Zr3TaV4Ge4 (I4mm)

This crystal was derived from HfVGe (P4/nmm) by replacing 75% of the Hf by Zr in an ordered pattern, then replacing Hf by Ta.

r2SCAN: meta-GGA DFT, gave the structure
HSE06: hybrid DFT, relaxed for itself
PBEsol: plane-wave DFT, relaxed for itself
PET-MAD-S 1.6: machine-learned potential, relaxed for itself

Computing times, on virtual CPUs of a shared AMD EPYC server
Method | k-points | One run
r2SCAN | 7×7×7 | 1.8 min on 1 CPU
PBEsol | 7×7×7 | 67 s on 1 CPU
r2SCAN+D3(BJ)-ATM | 7×7×7 | 2.8 min on 2 CPUs
HISS | 7×7×7 | 69 s on 12 CPUs
HSE06 | 7×7×7 | 79 s on 12 CPUs
PET-MAD-S 1.6 | n/a | under 1 s on 1 CPU
One run is the wall time to compute the 12-atom cell from scratch, at fixed geometry with those k-points, plus any analysis of its bands, orbitals and charges, which differs between methods.

HSE06 tends to make a metal's bands too wide and its moments too large, so a GGA is often nearer to measurement. The density of states is a broadened average over interpolated bands, and can be 20% or more from the value at the Fermi level itself.

The crystal is tetragonal, I4mm (No. 107), with a = 5.197 Å, c = 14.547 Å. Its sites are V 8c (0.250, 0.250, 0.2493); Ge 4b (0, 1/2, 0.1249), 2a (0, 0, 0.3730), 2a (0, 0, 0.8754); Zr 4b (0, 1/2, 0.4323), 2a (0, 0, 0.5697); Ta 2a (0, 0, 0.0702).

Property | r2SCAN | HSE06 | PBEsol | PET-MAD-S 1.6
Formation energy (eV/atom) | −0.672 | −0.752 | −0.661 | −0.664
Volume per atom (Å³) | 16.37 | 16.22 | 16.00 | 16.42
Bulk modulus (GPa) | n/a | 175 | 173 | 148
Density of states within 0.4 eV of E_F (states/eV per atom) | 0.45 | 0.32 | 0.49 | n/a
Shear modulus (GPa) | n/a | 87 | 77 | 54
Debye temperature from elasticity (K) | n/a | 430 | 403 | 341
Highest phonon at Γ (cm⁻¹) | 321 | 346 | 319 | 305

It has no band gap in r2SCAN, and the states at the Fermi level are mainly V d and Zr d. It has none in HISS or HSE06 either.

At 0 K, r2SCAN finds no imaginary vibration at the zone centre.